Relaxed structures: La2Te5

One point defect at a time was put into La2Te5: Te vacancy (site 2 of 5); La interstitial. The perfect cell has 28 atoms. Its lattice was held, and the atoms relaxed.

La2Te5 (Cmcm), relaxed in r2SCAN+D3(BJ):
{"group": "Cmcm", "cell": {"a": 4.459, "b": 45.074, "c": 4.46}, "sites": [["La", "4c", 0, 0.0986, 0.75], ["La", "4c", 0, 0.3075, 0.75], ["Te", "4c", 0, 0.0413, 0.25], ["Te", "4c", 0, 0.1737, 0.75], ["Te", "4c", 0, 0.25, 0.25], ["Te", "4c", 0, 0.3805, 0.75], ["Te", "4c", 0, 0.4586, 0.25]]}

La2Te5 (Cmcm), relaxed in rVV10:
{"group": "Cmcm", "cell": {"a": 4.53, "b": 45.575, "c": 4.531}, "sites": [["La", "4c", 0, 0.0984, 0.75], ["La", "4c", 0, 0.3079, 0.75], ["Te", "4c", 0, 0.0411, 0.25], ["Te", "4c", 0, 0.1736, 0.75], ["Te", "4c", 0, 0.25, 0.25], ["Te", "4c", 0, 0.3807, 0.75], ["Te", "4c", 0, 0.4588, 0.25]]}

A neutral Te vacancy (site 2 of 5) in La2Te5 (Cmcm), 28-atom cell, relaxed in r2SCAN+D3(BJ):
27
Lattice="-4.4591 0 4.4601 4.4591 0 4.4601 2.2296 22.5371 0" pbc="T T T"
La -0.001 4.425 1.115
Te 0 7.857 1.115
Te 2.223 20.555 1.115
Te 0 1.837 3.345
Te -2.23 5.393 3.346
Te 2.229 5.393 3.345
La -2.23 8.697 3.345
La 2.229 8.697 3.345
Te 2.23 14.847 3.345
La 2.23 18.196 3.345
Te 0.001 20.553 3.336
Te 0 11.306 3.353
Te 4.46 20.553 3.354
Te -2.23 1.844 5.575
Te 2.229 1.846 5.575
La 0 4.425 5.575
Te 0 7.855 5.575
Te -2.222 11.306 5.575
Te 2.222 11.306 5.575
La 4.459 13.704 5.575
La 0 13.852 5.575
Te 0.001 17.16 5.575
Te 2.237 20.555 5.575
Te 0 1.837 7.805
Te 0 11.306 7.797
Te 2.23 14.847 7.805
La 2.23 18.196 7.805

A neutral Te vacancy (site 2 of 5) in La2Te5 (Cmcm), 28-atom cell, relaxed in rVV10:
27
Lattice="-4.5298 0 4.5309 4.5298 0 4.5309 2.2649 22.7873 0" pbc="T T T"
La -0.001 4.47 1.133
Te -0.001 7.937 1.133
Te 2.26 20.796 1.133
Te -0.001 1.846 3.398
Te -2.266 5.443 3.399
Te 2.264 5.443 3.398
La -2.265 8.777 3.398
La 2.264 8.777 3.398
Te 0 11.435 3.405
Te 2.265 15.017 3.398
La 2.266 18.395 3.398
Te 0.001 20.794 3.389
Te 4.531 20.794 3.408
Te -2.266 1.855 5.664
Te 2.264 1.858 5.664
La -0.001 4.47 5.664
Te 0 7.935 5.664
Te -2.258 11.435 5.664
Te 2.258 11.435 5.664
La 4.53 13.884 5.664
La 0 14.021 5.664
Te 0.001 17.353 5.664
Te 2.273 20.796 5.664
Te -0.001 1.846 7.929
Te 0 11.435 7.922
Te 2.265 15.017 7.929
La 2.266 18.395 7.929

A neutral La interstitial in La2Te5 (Cmcm), 28-atom cell, relaxed in r2SCAN+D3(BJ):
29
Lattice="-4.4591 0 4.4601 4.4591 0 4.4601 2.2296 22.5371 0" pbc="T T T"
Te 0.127 7.313 1.034
La 0.069 4.073 1.069
Te 2.302 21.045 1.059
Te 2.119 12.233 1.174
Te 0.03 1.638 3.309
Te -2.139 4.906 3.283
La 2.285 7.846 3.328
La -2.16 8.004 3.336
La 2.26 18.599 3.292
Te 0.063 21.026 3.292
Te 4.5 21.034 3.264
Te 2.245 4.8 3.356
Te 0.2 10.153 3.371
Te 4.356 12.232 3.364
Te 2.155 15.308 3.36
La 4.733 14.855 5.235
Te 2.303 10.118 5.423
Te -2.178 1.656 5.525
Te 0.006 17.769 5.542
Te 4.554 17.893 5.455
Te 2.264 21.043 5.497
Te 2.281 1.648 5.554
La 0.033 4.069 5.568
Te -0.016 7.296 5.646
La -0.053 14.681 5.578
La 2.961 12.406 7.081
Te 2.469 15.453 7.513
La 2.294 18.677 7.718
Te 0.07 1.636 7.771

A neutral La interstitial in La2Te5 (Cmcm), 28-atom cell, relaxed in rVV10:
29
Lattice="-4.5298 0 4.5309 4.5298 0 4.5309 2.2649 22.7873 0" pbc="T T T"
Te 0.132 7.416 1.049
La 0.07 4.138 1.087
Te 2.332 21.27 1.076
Te 2.149 12.338 1.203
Te -2.171 4.98 3.335
La 2.294 18.786 3.345
Te 0.063 21.251 3.34
Te 4.569 21.26 3.319
Te 0.036 1.669 3.365
Te 2.278 4.864 3.413
La 2.327 7.941 3.374
La -2.2 8.114 3.395
Te 0.214 10.277 3.409
Te 4.418 12.337 3.417
Te 2.193 15.454 3.409
La 4.814 14.999 5.31
Te 2.36 10.242 5.496
Te 4.626 18.074 5.541
Te -2.213 1.688 5.619
Te 2.316 1.679 5.642
Te 0.004 17.95 5.632
Te 2.303 21.266 5.584
La 0.032 4.138 5.659
Te -0.018 7.408 5.737
La -0.048 14.825 5.659
La 2.983 12.541 7.219
Te 2.511 15.618 7.628
La 2.328 18.871 7.841
Te 0.066 1.668 7.896
